PbSn3SeS3 (Amm2)

PbSn3SeS3 was modelled from PbSn3Se4 (Cmmm) by replacing 75% of the Se by S in an ordered pattern.

The geometry is from r2SCAN (our DFT code, 500 eV cutoff) under symmetry constraints. Values from PBEsol (our DFT code), the machine-learned potential PET-OMat-S and SOGGA11 (VASP) follow a separate relaxation.

Computing times, on virtual CPUs of a shared AMD EPYC server
Method | k-points | One run
r2SCAN (our DFT code) | 4×4×6 | 56 s on 1 CPU
PBEsol (our DFT code) | 4×4×6 | 30 s on 1 CPU
SOGGA11 (VASP) | 4×4×6 | not given
HSE06 (PySCF) | 2×2×4 | not given
PET-OMat-S | n/a | under 1 s on 1 CPU
One run is the wall time to compute the 8-atom cell from scratch, at fixed geometry with those k-points, plus any analysis of its bands, orbitals and charges, which differs between methods.

The formation energy's elemental references include the S8 molecule. SOGGA11 is a GGA of the Minnesota family, which keeps the gradient expansion to second order and was otherwise fitted to molecules.

{"space_group": "Amm2 (No. 38)", "abc_angstrom": [4.146, 11.81, 8.561], "angles": [90, 90, 90], "sites": [["S", "2b", 0.5, 0, 0.2584], ["Se", "2b", 0.5, 0, 0.7465], ["S", "4d", 0, 0.247, 0.4747], ["Sn", "2a", 0, 0, 0.4982], ["Sn", "4e", 0.5, 0.2462, 0.2681], ["Pb", "2a", 0, 0, 0.0113]]}

Pb has 4 S at 2.96 to 3.00 and 2 Se at 3.07 Å.

The polar vibrations of monochalcogenides of Ge, Sn or Pb are sensitive to the pseudopotential, the basis and, with a narrow gap or none, the k-mesh. Under one functional, two programs can differ on them by tens of cm⁻¹, and even on whether the cell is stable, so a difference between methods needn't come from the functional. At 0 K, r2SCAN finds it unstable, with imaginary vibration at the zone centre (down to 66i cm⁻¹).

Method | Formation energy (eV/atom) | Volume per atom (Å³)
r2SCAN | −0.480 | 26.20
PBEsol | −0.481 | 24.93
PET-OMat-S | −0.454 | 26.54
SOGGA11 | −0.378 | 24.38

It has no band gap in r2SCAN. LAK in the program VASP has no result, as it relaxes the crystal to another structure.